Computed properties of Al2PCl (Pmn21)

Al2PCl was derived from In2PCl (Pmn21; itself made from InS by substitution) by replacing In by Al.

The geometry is from PBE (VASP, 450 eV cutoff) under symmetry constraints. Single-point runs followed with the hybrid HSE06@PBE (GPAW). Values from the machine-learned potential MACE-MPA-0 follow a separate relaxation.

Computing times, on virtual CPUs of a shared server
Method | k-points | One run
PBE (VASP) | 6×3×4 | not given
r2SCAN (GPAW) | 6×3×4 | 4.5 min on 2 CPUs
HSE06@PBE (GPAW) | 3×2×3 | 50 s on 2 CPUs
MACE-MPA-0 | n/a | under 1 s on 1 CPU
One run is the wall time to compute the 8-atom cell from scratch, at fixed geometry with those k-points, plus any analysis of its bands, orbitals and charges, which differs between methods.

An atom moved by 1.6 Å as the cell relaxed, so its bonds may not be those that it was built with. The cell's proportions changed by 47% as it relaxed. The HSE06@PBE k-mesh misses a band edge, which was reached by a step of 0.43 eV along the PBE bands. The formation energy's elemental references include orthorhombic P. In PBE, the conduction edge lies off the points of symmetry and was only roughly located, which at times puts the electron mass 10% or more off.

Band gap (eV): PBE gives 0.60, HSE06@PBE gives 1.19
Formation energy (eV/atom): PBE gives −0.613, MACE-MPA-0 gives −0.628
Volume per atom (Å³): PBE gives 27.26, MACE-MPA-0 gives 27.28
Mean static permittivity: PBE gives 11.0
Bulk modulus (GPa): MACE-MPA-0 gives 21
Harmonic-mean electron mass (m_e): PBE gives 0.289

In PBE the gap is indirect; the valence edge is mainly P p and Al p; the conduction edge is mainly Al s and Al p.

At 0 K, PBE finds almost no stiffness against one strain.

{"space_group": "Pmn21 (No. 31)", "abc_angstrom": [3.676, 11.977, 4.953], "angles": [90, 90, 90], "sites": [["P", "2a", 0, 0.4011, 0.8696], ["Cl", "2a", 0, 0.8732, 0.4869], ["Al", "2a", 0, 0.7044, 0.6028], ["Al", "2a", 0, 0.5903, 0.0407]]}